BaHfZn2 (Amm2)

BaHfZn2 was built from BaHfGa2 (Amm2; itself made from GdGa by substitution) by replacing Ga by Zn.

Method
Structure relaxed by PBEsol in the program GPAW. Relaxed separately: the machine-learned potential PET-OMAD-S.

Computing times, on virtual CPUs of a shared server
Method | k-points | One run
PBEsol (GPAW) | 10×10×10 | 7.7 min on 6 CPUs
TPSS (VASP) | 10×10×10 | not given
PET-OMAD-S | n/a | 1.3 s on 1 CPU
One run is the wall time to compute the 4-atom cell from scratch, at fixed geometry with those k-points, plus any analysis of its bands, orbitals and charges, which differs between methods.

The cell's proportions changed by 34% as it relaxed. A machine-learned potential finds that this structure, once disturbed, distorts and gains at least 13 meV per atom. The density of states is a broadened average over interpolated bands, and can be 20% or more from the value at the Fermi level itself. The Fermi velocity is from interpolated bands, which at times puts it 10 to 20% too low.

Structure
The crystal is orthorhombic (Amm2). Its primitive cell in POSCAR format:
BaHfZn2
1.0
4.3499 0 0
0 1.6599 6.6613
0 -1.6599 6.6613
Zn Ba Hf
2 1 1
Direct
0 0.0731 0.0731
0.5 0.9668 0.9668
0 0.3302 0.3302
0.5 0.6299 0.6299

Stability
At 0 K, PET-OMAD-S finds it unstable, with imaginary vibration in a supercell of 64 atoms (down to 48i cm⁻¹). In PBEsol it is unstable against its elements.

Properties
Property | Method and value
Formation energy (eV/atom) | PBEsol gives 0.111, PET-OMAD-S gives 0.110
Volume per atom (Å³) | PBEsol gives 24.05, PET-OMAD-S gives 24.31
Bulk modulus (GPa) | PET-OMAD-S gives 31
Density of states at E_F (states/eV per atom) | PBEsol gives 0.89
Mean Fermi velocity (10⁵ m/s) | PBEsol gives 2.6

It has no band gap in PBEsol. Local-orbital PBEsol in the program CP2K has no result, as it failed a test of convergence.